Trigonal Ba3Zn2Cd from first principles

This crystal was built from BaCd (Pm-3m) by replacing 66.7% of the Cd by Zn in an ordered pattern.

How was it computed?
PBEsol: plane-wave DFT (VASP), gave the structure
PET-OMAD-S: machine-learned potential, relaxed for itself
LDA: plane-wave DFT (Quantum ESPRESSO), relaxed for itself

Computing times, on virtual CPUs of a shared Intel Xeon server
Method | k-points | One run
PBEsol (VASP) | 7×7×5 | not given
LDA (Quantum ESPRESSO) | 7×7×5 | 2.6 min on 4 CPUs
PET-OMAD-S | n/a | under 1 s on 1 CPU
One run is the wall time to compute the 6-atom cell from scratch, at fixed geometry with those k-points, plus any analysis of its bands, orbitals and charges, which differs between methods.

The density of states is a broadened average over interpolated bands, and can be 20% or more from the value at the Fermi level itself.

Where are the atoms?
data_Ba3Zn2Cd
_symmetry_space_group_name_H-M 'P-3m1'
_symmetry_Int_Tables_number 164
_cell_length_a 5.732
_cell_length_b 5.732
_cell_length_c 7.008
_cell_angle_alpha 90
_cell_angle_beta 90
_cell_angle_gamma 120
loop_
_atom_site_label
_atom_site_fract_x
_atom_site_fract_y
_atom_site_fract_z
Zn1 0.3333 0.6667 0.1738
Cd1 0 0 0.5
Ba1 0 0 0
Ba2 0.6667 0.3333 0.3235

What does the calculation predict?
Property | PBEsol | PET-OMAD-S | LDA
Formation energy (eV/atom) | −0.187 | −0.163 | −0.187
Volume per atom (Å³) | 33.23 | 33.32 | 31.47
Bulk modulus (GPa) | n/a | 23 | 29
Density of states within 0.4 eV of E_F (states/eV per atom) | 0.83 | n/a | 0.80
Shear modulus (GPa) | n/a | 14 | 17
Debye temperature from elasticity (K) | n/a | 166 | 180

It has no band gap in PBEsol. Local-orbital LDA in the program SIESTA disagrees on the formation energy, giving −0.024 eV/atom.

What is known of its stability?
At 0 K, PBEsol in the program Quantum ESPRESSO finds no imaginary vibration at the zone centre. Its PBEsol energy of mixing from BaCd and BaZn in the Pm-3m structure is +6 meV/atom.